Relaxed structures: V3Ga

In V3Ga, every V atom was replaced by Cr or Nb. Each began in the structure of V3Ga, and the atoms and the lattice relaxed within its symmetry.

Cr3Ga (Pm-3n), relaxed in PBEsol (GPAW):
{"group": "Pm-3n", "cell": {"a": 4.545}, "sites": [["Cr", "6c", 0, 0.5, 0.25], ["Ga", "2a", 0, 0, 0]]}

Cr3Ga (Pm-3n), held on the lattice of V3Ga, spin-polarized, relaxed in PBEsol (GPAW):
{"group": "Pm-3n", "cell": {"a": 4.742}, "sites": [["Cr", "6c", 0, 0.5, 0.25], ["Ga", "2a", 0, 0, 0]]}
